Crystal record: Al2B2As3Sb (Cm)

The starting structure is that of AlAs (F-43m), with 1/4 of the As replaced by Sb and 1/2 of the Al replaced by B in one ordered arrangement.

We optimised the atoms and lattice with plane-wave PBEsol in VASP, keeping the symmetry. For comparison we relaxed it with the machine-learned potential SevenNet-l3i5.

Computing times, on virtual CPUs of a shared server
Method | k-points | One run
PBEsol (VASP) | 7×7×4 | 4.9 min on 1 CPU
HSE06 (VASP) | 4×4×2 | 20 min on 2 CPUs
SevenNet-l3i5 | n/a | under 1 s on 1 CPU
One run is the wall time to compute the 8-atom cell from scratch, at fixed geometry with those k-points, plus any analysis of its bands, orbitals and charges, which differs between methods.

A review of the runs doubts the band gap from HSE06 (VASP), as the step to a band edge, which was taken from another method's bands, may not hold here.

The crystal is monoclinic (Cm). Its primitive cell in fractional coordinates:
a, b, c = 6.524, 6.524, 6.732 Å; α, β, γ = 99.21°, 99.21°, 32.63°
B 0.9938 0.9938 0.9922
B 0.2664 0.2664 0.7701
Al 0.4934 0.4934 0.476
Al 0.7441 0.7441 0.2446
As 0.5451 0.5451 0.1463
As 0.8249 0.8249 0.9239
As 0.3008 0.3008 0.4746
Sb 0.0814 0.0814 0.7224

B has 3 As at 2.09 to 2.17 and 1 Sb at 2.27 to 2.29 Å.

Property | Method and value
Formation energy (eV/atom) | PBEsol gives 0.060, SevenNet-l3i5 gives −0.022
Volume per atom (Å³) | PBEsol gives 19.05, SevenNet-l3i5 gives 19.49
Bulk modulus (GPa) | PBEsol gives 64, SevenNet-l3i5 gives 61
Highest TO phonon at Γ (cm⁻¹) | PBEsol gives 613, SevenNet-l3i5 gives 653

It has no band gap in PBEsol.

At 0 K, PBEsol finds no imaginary vibration at the zone centre. In PBEsol it is unstable against its elements.